Relaxed structures: Si8Ge5Sn3

In Si8Ge5Sn3, one Si atom in 16 (site 7 of 8) was replaced by P, Co or Ga. All runs used one cell of 32 atoms, in which the atoms and the lattice relaxed.

Si8Ge5Sn3 (Cm), relaxed in r2SCAN:
{"group": "Cm", "cell": {"a": 17.59, "b": 4.025, "c": 13.447, "beta": 128.37}, "sites": [["Ge", "2a", 0.0627, 0.5, 0.194], ["Ge", "2a", 0.1527, 0, 0.2153], ["Ge", "2a", 0.2812, 0.5, 0.102], ["Ge", "2a", 0.3108, 0, 0.4256], ["Ge", "2a", 0.4051, 0, 0.9852], ["Si", "2a", 0.0298, 0.5, 0.3447], ["Si", "2a", 0.0394, 0, 0.8598], ["Si", "2a", 0.1883, 0, 0.0679], ["Si", "2a", 0.189, 0.5, 0.5436], ["Si", "2a", 0.2757, 0, 0.573], ["Si", "2a", 0.3188, 0.5, 0.9575], ["Si", "2a", 0.3982, 0.5, 0.4514], ["Si", "2a", 0.44, 0.5, 0.3141], ["Sn", "2a", 0.0534, 0, 0.6816], ["Sn", "2a", 0.173, 0.5, 0.7212], ["Sn", "2a", 0.432, 0, 0.8133]]}

Si8Ge5Sn3 (started in Cm), relaxed in PBEsol (doubtful: it relaxed to a cell whose proportions differ from the given one's by over 8%):
32
Lattice="-0.0003 -8.0186 -0.0032 8.7689 -2.0043 -0.01 0.4506 2.0089 10.5307" pbc="T T T"
Si 2.733 -8.018 0.714
Si 2.733 -4.009 0.715
Ge 4.075 -6.013 1.076
Ge 4.075 -2.004 1.078
Ge 8.252 -8.018 2.037
Ge 8.252 -4.008 2.039
Ge 0.883 -4.009 2.266
Ge 0.884 0.001 2.267
Si 5.112 -6.012 3.3
Si 5.112 -2.003 3.302
Si 6.418 -8.017 3.62
Si 6.418 -4.008 3.621
Ge 1.918 -4.008 4.476
Ge 1.918 0.002 4.478
Si 3.236 -6.012 4.739
Si 3.236 -2.003 4.741
Si 7.572 -8.016 5.7
Si 7.573 -4.007 5.702
Si 8.842 -6.011 6.016
Si 8.843 -2.002 6.018
Sn 4.023 -6.011 7.168
Sn 4.023 -2.002 7.17
Sn 5.831 -4.006 7.588
Sn 5.831 0.003 7.59
Sn 0.797 -4.005 8.554
Sn 0.797 0.004 8.556
Si 2.305 -6.01 9.054
Si 2.305 -2.001 9.056
Si 6.386 -4.005 10.083
Si 6.386 0.004 10.084
Ge 7.674 -6.009 10.367
Ge 7.674 -2 10.369

Si8Ge5Sn3 (Cm), relaxed in HSE06:
{"group": "Cm", "cell": {"a": 17.593, "b": 4.028, "c": 13.44, "beta": 128.39}, "sites": [["Ge", "2a", 0.0951, 0.5, 0.0154], ["Ge", "2a", 0.1889, 0.5, 0.5739], ["Ge", "2a", 0.2189, 0, 0.8983], ["Ge", "2a", 0.3472, 0.5, 0.7847], ["Ge", "2a", 0.4373, 0, 0.806], ["Si", "2a", 0.06, 0, 0.6857], ["Si", "2a", 0.1013, 0, 0.5479], ["Si", "2a", 0.1815, 0, 0.0432], ["Si", "2a", 0.2243, 0.5, 0.4266], ["Si", "2a", 0.3109, 0, 0.4559], ["Si", "2a", 0.312, 0.5, 0.9327], ["Si", "2a", 0.4611, 0.5, 0.141], ["Si", "2a", 0.4701, 0, 0.6549], ["Sn", "2a", 0.0679, 0.5, 0.1869], ["Sn", "2a", 0.3275, 0, 0.2791], ["Sn", "2a", 0.4459, 0.5, 0.3181]]}

P substituting for Si (site 7 of 8) in Si8Ge5Sn3 (Cm), 1 in 16, relaxed in r2SCAN:
32
Lattice="-0.0025 -8.0737 -0.0049 8.7538 -2.0157 0.0043 0.468 2.0249 10.5333" pbc="T T T"
Si 2.743 -8.074 0.717
Si 2.731 -4.032 0.699
Ge 4.068 -6.052 1.068
Ge 4.084 -2.017 1.074
Ge 8.246 -8.074 2.067
Ge 8.244 -4.03 2.062
Ge 0.876 -4.034 2.25
Ge 0.889 -0.001 2.266
Si 5.102 -6.046 3.302
Si 5.099 -2.019 3.326
Si 6.398 -8.071 3.639
Si 6.4 -4.031 3.637
Ge 1.919 -4.038 4.462
Ge 1.918 0.006 4.478
Si 3.222 -6.052 4.735
Si 3.205 -2.017 4.752
Si 7.562 -8.074 5.731
Si 7.551 -4.026 5.72
Si 8.82 -6.041 6.013
Si 8.825 -2.024 6.022
Sn 4.046 -6.048 7.152
Sn 4.065 -2.01 7.171
Sn 5.806 -4.045 7.611
Sn 5.81 0.023 7.617
Sn 0.806 -4.057 8.552
Sn 0.811 0.035 8.555
Si 2.352 -6.048 9.058
P 2.321 -2.012 9.066
Si 6.403 -4.03 10.094
Si 6.432 0.009 10.093
Ge 7.685 -6.034 10.406
Ge 7.685 -2.024 10.4

P substituting for Si (site 7 of 8) in Si8Ge5Sn3 (Cm), 1 in 16, relaxed in PBEsol (doubtful: it relaxed to a cell whose proportions differ from the given one's by over 8%):
32
Lattice="-0.0027 -8.0478 -0.0052 8.7371 -2.0089 0.0044 0.4674 2.0189 10.5142" pbc="T T T"
Si 2.735 -8.048 0.717
Si 2.719 -4.018 0.693
Ge 4.051 -6.031 1.07
Ge 4.07 -2.012 1.076
Ge 8.226 -8.049 2.069
Ge 8.225 -4.015 2.066
Ge 0.871 -4.021 2.244
Ge 0.886 -0.001 2.263
Si 5.096 -6.026 3.294
Si 5.092 -2.012 3.32
Si 6.381 -8.045 3.634
Si 6.383 -4.018 3.633
Ge 1.921 -4.025 4.449
Ge 1.922 0.007 4.47
Si 3.224 -6.031 4.726
Si 3.204 -2.011 4.742
Si 7.551 -8.047 5.715
Si 7.542 -4.012 5.704
Si 8.808 -6.021 5.998
Si 8.813 -2.016 6.008
Sn 4.041 -6.028 7.139
Sn 4.054 -2.007 7.159
Sn 5.812 -4.03 7.599
Sn 5.81 0.018 7.603
Sn 0.795 -4.044 8.532
Sn 0.804 0.035 8.535
Si 2.349 -6.027 9.041
P 2.313 -2.006 9.046
Si 6.384 -4.015 10.08
Si 6.414 0.009 10.077
Ge 7.666 -6.013 10.39
Ge 7.669 -2.017 10.384

P substituting for Si (site 7 of 8) in Si8Ge5Sn3 (Cm), 1 in 16, relaxed in HSE06:
32
Lattice="-0.0022 -8.0733 -0.0062 8.7535 -2.0159 0.0043 0.4683 2.0266 10.524" pbc="T T T"
Si 2.743 -8.073 0.712
Si 2.73 -4.031 0.692
Ge 4.068 -6.052 1.064
Ge 4.084 -2.017 1.072
Ge 8.244 -8.074 2.066
Ge 8.242 -4.029 2.062
Ge 0.877 -4.034 2.249
Ge 0.889 -0.001 2.265
Si 5.101 -6.045 3.299
Si 5.098 -2.018 3.325
Si 6.394 -8.071 3.636
Si 6.397 -4.031 3.636
Ge 1.921 -4.037 4.462
Ge 1.921 0.006 4.479
Si 3.225 -6.05 4.735
Si 3.208 -2.016 4.755
Si 7.56 -8.073 5.726
Si 7.55 -4.025 5.719
Si 8.817 -6.04 6.011
Si 8.823 -2.023 6.021
Sn 4.053 -6.048 7.146
Sn 4.066 -2.008 7.171
Sn 5.804 -4.043 7.602
Sn 5.809 0.022 7.608
Sn 0.809 -4.056 8.54
Sn 0.814 0.037 8.544
Si 2.353 -6.046 9.042
P 2.316 -2.01 9.049
Si 6.405 -4.029 10.078
Si 6.432 0.01 10.079
Ge 7.688 -6.033 10.39
Ge 7.687 -2.023 10.385

Co substituting for Si (site 7 of 8) in Si8Ge5Sn3 (Cm), 1 in 16, relaxed in r2SCAN:
32
Lattice="0.0166 -7.8909 0.0387 8.8274 -1.9916 0.0861 0.5522 1.92 10.5519" pbc="T T T"
Si 2.807 -7.956 0.746
Si 2.853 -4.056 0.705
Ge 4.154 -2.043 1.146
Ge 4.174 -5.995 1.178
Ge 8.348 -7.921 2.141
Ge 8.362 -3.997 2.119
Ge 0.938 -0.021 2.246
Ge 0.974 -3.975 2.254
Si 5.189 -5.969 3.392
Si 5.178 -2.009 3.399
Si 6.523 -7.923 3.737
Si 6.515 -3.991 3.697
Ge 1.938 -3.968 4.523
Ge 1.958 -0.029 4.469
Si 3.304 -5.941 4.818
Si 3.29 -2.005 4.84
Si 7.645 -7.917 5.83
Si 7.64 -3.969 5.801
Si 8.917 -1.984 6.057
Si 8.942 -5.945 6.199
Sn 4.147 -5.961 7.244
Sn 3.784 -1.999 7.401
Sn 5.884 -3.874 7.706
Sn 5.887 -0.147 7.697
Sn 0.896 -0.128 8.437
Sn 1.059 -3.8 8.616
Si 2.424 -5.988 9.117
Co 2.354 -1.856 9.333
Si 6.557 -4.017 10.187
Si 6.582 -0.074 10.171
Ge 7.904 -5.97 10.461
Ge 7.893 -2.062 10.459

Co substituting for Si (site 7 of 8) in Si8Ge5Sn3 (Cm), 1 in 16, relaxed in PBEsol (doubtful: it relaxed to a cell whose proportions differ from the given one's by over 8%):
32
Lattice="0.0011 -7.8668 0.0075 8.8068 -1.9679 0.0805 0.5578 1.9568 10.5388" pbc="T T T"
Si 2.786 -7.883 0.716
Si 2.841 -3.949 0.682
Ge 4.137 -5.915 1.155
Ge 4.148 -1.98 1.158
Ge 8.311 -7.863 2.097
Ge 8.338 -3.946 2.118
Ge 0.962 -3.945 2.218
Ge 0.936 0.003 2.246
Si 5.174 -5.913 3.366
Si 5.175 -1.965 3.39
Si 6.497 -7.87 3.699
Si 6.494 -3.941 3.684
Ge 1.929 -3.938 4.488
Ge 1.965 0 4.466
Si 3.3 -5.895 4.797
Si 3.283 -1.978 4.81
Si 7.617 -7.887 5.786
Si 7.628 -3.918 5.773
Si 8.89 -5.913 6.129
Si 8.929 -1.958 6.075
Sn 4.155 -5.901 7.215
Sn 3.73 -1.974 7.372
Sn 5.883 -3.793 7.681
Sn 5.872 -0.149 7.679
Sn 0.995 -3.797 8.516
Sn 0.953 -0.135 8.477
Si 2.418 -5.92 9.076
Co 2.339 -1.943 9.307
Si 6.533 -3.935 10.162
Si 6.561 -0.024 10.15
Ge 7.867 -5.897 10.403
Ge 7.886 -1.995 10.445

Co substituting for Si (site 7 of 8) in Si8Ge5Sn3 (Cm), 1 in 16, relaxed in HSE06:
32
Lattice="0.026 -7.877 0.056 8.8412 -1.9987 0.0976 0.5592 1.8927 10.5269" pbc="T T T"
Si 2.89 -4.107 0.702
Si 2.819 -7.975 0.752
Ge 4.204 -6.031 1.191
Ge 4.162 -2.07 1.151
Ge 8.381 -4.014 2.12
Ge 8.371 -7.927 2.163
Ge 0.994 -3.981 2.246
Ge 0.945 -0.033 2.237
Si 5.205 -5.981 3.404
Si 5.187 -2.026 3.412
Si 6.532 -4.007 3.7
Si 6.542 -7.925 3.758
Ge 1.948 -3.972 4.523
Ge 1.969 -0.047 4.461
Si 3.318 -5.945 4.823
Si 3.305 -2.019 4.868
Si 7.663 -7.903 5.846
Si 7.654 -3.982 5.802
Si 8.916 -1.988 6.027
Si 8.978 -5.941 6.229
Sn 4.157 -5.97 7.245
Sn 3.777 -2.006 7.436
Sn 5.901 -3.881 7.7
Sn 5.902 -0.175 7.691
Sn 0.865 -0.129 8.37
Sn 1.107 -3.783 8.631
Si 2.427 -6.007 9.103
Co 2.338 -1.786 9.372
Si 6.586 -4.048 10.17
Si 6.602 -0.102 10.157
Ge 7.917 -2.089 10.432
Ge 7.948 -5.992 10.45

Ga substituting for Si (site 7 of 8) in Si8Ge5Sn3 (Cm), 1 in 16, relaxed in r2SCAN:
32
Lattice="0.0003 -7.9605 0.0004 8.8643 -1.9905 0.0056 0.4731 1.9896 10.5927" pbc="T T T"
Si 2.763 -7.959 0.722
Si 2.786 -3.983 0.779
Ge 4.14 -5.971 1.109
Ge 4.129 -1.99 1.103
Ge 8.34 -7.956 2.047
Ge 8.349 -3.986 2.051
Ge 0.913 -3.985 2.299
Ge 0.9 0.004 2.274
Si 5.173 -5.978 3.337
Si 5.177 -1.983 3.317
Si 6.51 -3.981 3.648
Si 6.511 -7.96 3.652
Ge 1.931 -3.978 4.521
Ge 1.933 -0.002 4.5
Si 3.279 -5.971 4.779
Si 3.293 -1.989 4.753
Si 7.661 -7.956 5.736
Si 7.665 -3.985 5.747
Si 8.951 -5.979 6.083
Si 8.948 -1.982 6.07
Sn 4.062 -5.974 7.228
Sn 4.02 -1.987 7.201
Sn 5.91 -3.955 7.639
Sn 5.916 -0.026 7.634
Sn 0.808 -3.96 8.602
Sn 0.81 -0.022 8.595
Si 2.335 -5.97 9.117
Ga 2.382 -1.991 9.172
Si 6.472 -3.979 10.155
Si 6.45 -0.005 10.154
Ge 7.773 -5.984 10.425
Ge 7.781 -1.98 10.431

Ga substituting for Si (site 7 of 8) in Si8Ge5Sn3 (Cm), 1 in 16, relaxed in PBEsol (doubtful: it relaxed to a cell whose proportions differ from the given one's by over 8%):
32
Lattice="0.0003 -7.9374 0.0006 8.8482 -1.9847 0.0038 0.47 1.9836 10.5716" pbc="T T T"
Si 2.75 -7.935 0.719
Si 2.777 -3.973 0.786
Ge 4.127 -5.956 1.111
Ge 4.113 -1.982 1.105
Ge 8.318 -7.932 2.043
Ge 8.331 -3.975 2.049
Ge 0.907 -3.975 2.299
Ge 0.895 0.005 2.27
Si 5.167 -5.961 3.33
Si 5.173 -1.976 3.307
Si 6.497 -7.937 3.645
Si 6.495 -3.97 3.64
Ge 1.935 -3.967 4.514
Ge 1.937 -0.002 4.489
Si 3.294 -1.983 4.738
Si 3.282 -5.954 4.772
Si 7.654 -7.933 5.717
Si 7.655 -3.973 5.729
Si 8.939 -5.96 6.067
Si 8.936 -1.977 6.052
Sn 4.06 -5.959 7.217
Sn 4.009 -1.979 7.184
Sn 5.907 -3.938 7.62
Sn 5.918 -0.032 7.615
Sn 0.796 -3.945 8.581
Sn 0.798 -0.026 8.572
Si 2.323 -5.954 9.096
Ga 2.376 -1.985 9.159
Si 6.45 -3.967 10.134
Si 6.426 -0.006 10.134
Ge 7.751 -5.967 10.401
Ge 7.76 -1.974 10.409

Ga substituting for Si (site 7 of 8) in Si8Ge5Sn3 (Cm), 1 in 16, relaxed in HSE06:
32
Lattice="0.0003 -7.9432 -0.0002 8.8766 -1.9861 0.0073 0.476 1.986 10.5996" pbc="T T T"
Si 2.763 -7.941 0.72
Si 2.789 -3.974 0.786
Ge 4.147 -5.959 1.112
Ge 4.135 -1.984 1.105
Ge 8.349 -7.938 2.051
Ge 8.359 -3.977 2.056
Ge 0.916 -3.976 2.306
Ge 0.903 0.005 2.278
Si 5.181 -5.966 3.341
Si 5.185 -1.978 3.319
Si 6.52 -7.943 3.657
Si 6.518 -3.972 3.654
Ge 1.936 -3.97 4.529
Ge 1.938 -0.002 4.505
Si 3.29 -5.958 4.788
Si 3.304 -1.985 4.757
Si 7.67 -7.939 5.739
Si 7.674 -3.977 5.752
Si 8.964 -5.966 6.088
Si 8.959 -1.978 6.075
Sn 4.071 -5.962 7.234
Sn 4.037 -1.981 7.197
Sn 5.928 -3.947 7.645
Sn 5.936 -0.025 7.641
Sn 0.796 -3.954 8.6
Sn 0.799 -0.018 8.593
Si 2.34 -5.956 9.119
Ga 2.396 -1.986 9.174
Si 6.481 -3.968 10.159
Si 6.458 -0.003 10.158
Ge 7.786 -5.969 10.434
Ge 7.795 -1.974 10.44
